Computed properties of Cu2Co8In5Ga (I4/mmm)

Cu2Co8In5Ga was modelled from FeCo4Ga3 (P4/mmm) by replacing Fe by Ru, then replacing 83.3% of the Ga by In in an ordered pattern, then replacing Ru by Cu.

Structure relaxed by r2SCAN in the program VASP. Also run on that structure: PBEsol+SOC (VASP). Relaxed separately: PBEsol (VASP) and the machine-learned potential SevenNet-0.

Computing times, on virtual CPUs of a shared Intel Xeon server
Method | k-points | One run
r2SCAN (VASP) | 7×7×7 | not given
PBEsol (VASP) | 7×7×7 | not given
PBEsol+SOC (VASP) | 7×7×7 | not given
mBEEF (VASP) | 7×7×7 | not given
SevenNet-0 | n/a | under 1 s on 1 CPU
PBEsol+DMFT (w2dynamics) | 8×8×8 | 11 min on 16 CPUs
One run is the wall time to compute the 16-atom cell from scratch, at fixed geometry with those k-points, plus any analysis of its bands, orbitals and charges, which differs between methods. DMFT's k-points and times are for primitive cells, which can have fewer atoms, and one run covers its bands and all the iterations of its loop.

r2SCAN tends to overstate a metal's moments. The density of states is a broadened average over interpolated bands, and can be 20% or more from the value at the Fermi level itself. The spins were started parallel, and another order may lie lower.

The crystal is tetragonal (I4/mmm). Its primitive cell in extended XYZ format, in Å:
16
Lattice="-3.0728 3.0728 0 -3.0728 -3.0728 0 3.0728 0 11.8114" pbc="T T T"
Cu 0 0 0.003
Cu 0 0 11.808
Co -1.536 -1.536 1.208
Co -1.536 1.536 1.208
Co -1.536 -1.536 10.604
Co -1.536 1.536 10.604
Co -1.536 -1.536 4.479
Co -1.536 1.536 4.479
Co -1.536 -1.536 7.332
Co -1.536 1.536 7.332
Ga 0 0 5.906
In -3.073 0 5.906
In 0 0 2.878
In -3.073 0 2.847
In 0 0 8.933
In -3.073 0 8.965

Method | Formation energy (eV/atom) | Spin moment per atom (μB) | Volume per atom (Å³) | Density of states within 0.4 eV of E_F (states/eV per atom)
r2SCAN | 0.192 | 0.61 | 13.94 | 0.75
PBEsol | 0.118 | 0.15 | 13.27 | 0.98
PBEsol+SOC | n/a | 0.17 | n/a | 1.05
SevenNet-0 | 0.143 | n/a | 14.09 | n/a

It has no band gap in r2SCAN, and the states at the Fermi level are mainly Co d. Dynamical mean-field theory (PBEsol+DMFT in w2dynamics; U = 7.3 eV and J = 0.88 eV on Co d) describes the paramagnet at 600 K. Such results depend on U and J. The paramagnet is a Fermi liquid. It has a mass enhancement of 2.3 and unscreened d moments of up to 0.7 μB.

At 0 K, SevenNet-0 finds it unstable, with imaginary vibration at the zone centre (down to 74i cm⁻¹). In r2SCAN it is unstable against its elements.